Relaxed structures: GeSi5N8

One point defect at a time was put into GeSi5N8: N vacancy (site 5 of 8); Ge-on-Si antisite (site 2 of 5); Si vacancy (site 4 of 5). The perfect cell has 28 atoms. Its lattice was held, and the atoms relaxed.

A neutral N vacancy (site 5 of 8) in GeSi5N8 (Pm), 28-atom cell, spin-polarized, relaxed in PBEsol (GPAW):
27
Lattice="0 -5.8924 0 -3.855 0 6.6633 -3.8903 2.9462 -6.6836" pbc="T T T"
N -5.013 -1.473 -4.551
N -4.998 1.473 -4.561
Ge -4.12 -2.942 -3.99
Ge -4.12 -0.004 -3.99
N -3.845 -2.953 -2.174
N -3.845 0.007 -2.174
N -1.369 -1.473 -2.012
Si -2.18 -2.954 -1.589
Si -2.18 0.007 -1.589
Si -5.275 -2.941 -1.163
Si -5.275 -0.005 -1.163
N -5.292 -1.473 -0.207
N -5.299 1.473 -0.216
N -2.464 -2.966 0.17
N -2.464 0.02 0.17
Si -2.5 -1.473 1.1
Si -2.544 -4.419 1.155
Si -5.441 -1.473 1.537
Si -5.474 1.473 1.518
N -6.265 -2.943 1.981
N -6.265 -0.003 1.981
N -3.84 -1.473 2.212
N -3.909 -4.419 2.268
Si -3.783 -4.419 4.041
Si -3.623 -1.473 3.957
N -2.831 -2.966 4.498
N -2.831 0.02 4.498

A neutral Ge-on-Si antisite (site 2 of 5) in GeSi5N8 (Pm), 28-atom cell, relaxed in PBEsol (GPAW):
28
Lattice="0 -5.8924 0 -3.855 0 6.6633 -3.8903 2.9462 -6.6836" pbc="T T T"
N -5.004 -1.473 -4.565
N -4.995 1.473 -4.572
Ge -4.144 -2.939 -3.972
Ge -4.144 -0.008 -3.972
N -3.869 -2.939 -2.166
N -3.869 -0.007 -2.166
N -1.387 -4.419 -2.012
N -1.376 -1.473 -1.99
Si -2.239 -2.943 -1.56
Si -2.239 -0.003 -1.56
Si -5.284 -2.94 -1.166
Si -5.284 -0.006 -1.166
N -5.313 1.473 -0.267
N -5.317 -1.473 -0.207
N -2.476 -2.946 0.172
N -2.476 0 0.172
Si -2.497 -4.419 1.112
Si -2.514 -1.473 1.116
Si -5.459 -1.473 1.536
Ge -5.466 1.473 1.559
N -6.297 -2.88 2.032
N -6.297 -0.066 2.032
N -3.859 -1.473 2.215
N -3.785 -4.419 2.251
Si -3.614 -4.419 3.971
Si -3.625 -1.473 3.953
N -2.801 -2.945 4.466
N -2.801 -0.001 4.466

A neutral Si vacancy (site 4 of 5) in GeSi5N8 (Pm), 28-atom cell, spin-polarized, relaxed in PBEsol (GPAW):
27
Lattice="0 -5.8924 0 -3.855 0 6.6633 -3.8903 2.9462 -6.6836" pbc="T T T"
N -4.953 -1.466 -4.623
N -4.953 1.466 -4.623
Ge -4.117 -2.946 -4.013
Ge -4.078 0 -4
N -3.915 -2.946 -2.177
N -3.955 0 -2.177
N -1.336 -4.262 -2.032
N -1.336 -1.631 -2.032
Si -2.287 -2.946 -1.521
Si -5.328 -2.946 -1.143
Si -5.29 0 -1.094
N -5.337 -1.485 -0.18
N -5.337 1.485 -0.18
N -2.533 -2.946 0.192
N -2.598 0 0.217
Si -2.502 -4.429 1.095
Si -2.502 -1.463 1.095
Si -5.43 -1.481 1.571
Si -5.43 1.481 1.571
N -6.252 -2.946 1.998
N -6.215 0 2.01
N -3.83 -4.398 2.226
N -3.83 -1.494 2.226
Si -3.633 -4.411 3.959
Si -3.633 -1.482 3.959
N -2.759 -2.946 4.475
N -2.819 0 4.462
